Relaxed structures: Sc2GaAl

In Sc2GaAl, every Sc atom was replaced by Ti, Y or Hf. Each began in the structure of Sc2GaAl, and the atoms and the lattice relaxed within its symmetry.

Sc2GaAl (Fm-3m), relaxed in PBEsol (our DFT code):
{"group": "Fm-3m", "cell": {"a": 6.657}, "sites": [["Al", "4b", 0, 0, 0.5], ["Ga", "4a", 0, 0, 0], ["Sc", "8c", 0.25, 0.25, 0.25]]}

Sc2GaAl (Fm-3m), relaxed in LDA (VASP):
{"group": "Fm-3m", "cell": {"a": 6.582}, "sites": [["Al", "4b", 0, 0, 0.5], ["Ga", "4a", 0, 0, 0], ["Sc", "8c", 0.25, 0.25, 0.25]]}

Sc2GaAl (Fm-3m), relaxed in MS-B86bl (VASP):
{"group": "Fm-3m", "cell": {"a": 6.764}, "sites": [["Al", "4b", 0, 0, 0.5], ["Ga", "4a", 0, 0, 0], ["Sc", "8c", 0.25, 0.25, 0.25]]}

Sc2GaAl (Fm-3m), relaxed in HSE06 (our DFT code):
{"group": "Fm-3m", "cell": {"a": 6.718}, "sites": [["Al", "4b", 0, 0, 0.5], ["Ga", "4a", 0, 0, 0], ["Sc", "8c", 0.25, 0.25, 0.25]]}

Ti2GaAl (Fm-3m), unstable to distortion according to a learned potential, relaxed in PBEsol (our DFT code):
{"group": "Fm-3m", "cell": {"a": 6.282}, "sites": [["Al", "4b", 0, 0, 0.5], ["Ga", "4a", 0, 0, 0], ["Ti", "8c", 0.25, 0.25, 0.25]]}

Ti2GaAl (Fm-3m), unstable to distortion according to a learned potential, relaxed in LDA (VASP):
{"group": "Fm-3m", "cell": {"a": 6.219}, "sites": [["Al", "4b", 0, 0, 0.5], ["Ga", "4a", 0, 0, 0], ["Ti", "8c", 0.25, 0.25, 0.25]]}

Ti2GaAl (Fm-3m), unstable to distortion according to a learned potential, relaxed in MS-B86bl (VASP):
{"group": "Fm-3m", "cell": {"a": 6.339}, "sites": [["Al", "4b", 0, 0, 0.5], ["Ga", "4a", 0, 0, 0], ["Ti", "8c", 0.25, 0.25, 0.25]]}

Ti2GaAl (Fm-3m), unstable to distortion according to a learned potential, relaxed in HSE06 (our DFT code):
{"group": "Fm-3m", "cell": {"a": 6.309}, "sites": [["Al", "4b", 0, 0, 0.5], ["Ga", "4a", 0, 0, 0], ["Ti", "8c", 0.25, 0.25, 0.25]]}

Y2GaAl (Fm-3m), relaxed in PBEsol (our DFT code):
{"group": "Fm-3m", "cell": {"a": 7.092}, "sites": [["Al", "4b", 0, 0, 0.5], ["Ga", "4a", 0, 0, 0], ["Y", "8c", 0.25, 0.25, 0.25]]}

Y2GaAl (Fm-3m), relaxed in LDA (VASP):
{"group": "Fm-3m", "cell": {"a": 7.02}, "sites": [["Al", "4b", 0, 0, 0.5], ["Ga", "4a", 0, 0, 0], ["Y", "8c", 0.25, 0.25, 0.25]]}

Y2GaAl (Fm-3m), relaxed in MS-B86bl (VASP):
{"group": "Fm-3m", "cell": {"a": 7.205}, "sites": [["Al", "4b", 0, 0, 0.5], ["Ga", "4a", 0, 0, 0], ["Y", "8c", 0.25, 0.25, 0.25]]}

Y2GaAl (Fm-3m), relaxed in HSE06 (our DFT code):
{"group": "Fm-3m", "cell": {"a": 7.17}, "sites": [["Al", "4b", 0, 0, 0.5], ["Ga", "4a", 0, 0, 0], ["Y", "8c", 0.25, 0.25, 0.25]]}

Hf2GaAl (Fm-3m), unstable to distortion according to a learned potential, relaxed in PBEsol (our DFT code):
{"group": "Fm-3m", "cell": {"a": 6.627}, "sites": [["Al", "4b", 0, 0, 0.5], ["Ga", "4a", 0, 0, 0], ["Hf", "8c", 0.25, 0.25, 0.25]]}

Hf2GaAl (Fm-3m), unstable to distortion according to a learned potential, relaxed in LDA (VASP):
{"group": "Fm-3m", "cell": {"a": 6.564}, "sites": [["Al", "4b", 0, 0, 0.5], ["Ga", "4a", 0, 0, 0], ["Hf", "8c", 0.25, 0.25, 0.25]]}

Hf2GaAl (Fm-3m), unstable to distortion according to a learned potential, relaxed in MS-B86bl (VASP):
{"group": "Fm-3m", "cell": {"a": 6.671}, "sites": [["Al", "4b", 0, 0, 0.5], ["Ga", "4a", 0, 0, 0], ["Hf", "8c", 0.25, 0.25, 0.25]]}

Hf2GaAl (Fm-3m), unstable to distortion according to a learned potential, relaxed in HSE06 (our DFT code):
{"group": "Fm-3m", "cell": {"a": 6.686}, "sites": [["Al", "4b", 0, 0, 0.5], ["Ga", "4a", 0, 0, 0], ["Hf", "8c", 0.25, 0.25, 0.25]]}

Ti2GaAl (Fm-3m), held on the lattice of Sc2GaAl, spin-polarized, relaxed in r2SCAN (our DFT code):
{"group": "Fm-3m", "cell": {"a": 6.714}, "sites": [["Al", "4b", 0, 0, 0.5], ["Ga", "4a", 0, 0, 0], ["Ti", "8c", 0.25, 0.25, 0.25]]}

Ti2GaAl (Fm-3m), held on the lattice of Sc2GaAl, spin-polarized, relaxed in PBEsol (our DFT code):
{"group": "Fm-3m", "cell": {"a": 6.657}, "sites": [["Al", "4b", 0, 0, 0.5], ["Ga", "4a", 0, 0, 0], ["Ti", "8c", 0.25, 0.25, 0.25]]}

Ti2GaAl (Fm-3m), held on the lattice of Sc2GaAl, spin-polarized, relaxed in LDA (VASP) (doubtful):
{"group": "Fm-3m", "cell": {"a": 6.582}, "sites": [["Al", "4b", 0, 0, 0.5], ["Ga", "4a", 0, 0, 0], ["Ti", "8c", 0.25, 0.25, 0.25]]}

Ti2GaAl (Fm-3m), held on the lattice of Sc2GaAl, spin-polarized, relaxed in MS-B86bl (VASP):
{"group": "Fm-3m", "cell": {"a": 6.764}, "sites": [["Al", "4b", 0, 0, 0.5], ["Ga", "4a", 0, 0, 0], ["Ti", "8c", 0.25, 0.25, 0.25]]}

Ti2GaAl (Fm-3m), held on the lattice of Sc2GaAl, spin-polarized, relaxed in HSE06 (our DFT code):
{"group": "Fm-3m", "cell": {"a": 6.718}, "sites": [["Al", "4b", 0, 0, 0.5], ["Ga", "4a", 0, 0, 0], ["Ti", "8c", 0.25, 0.25, 0.25]]}
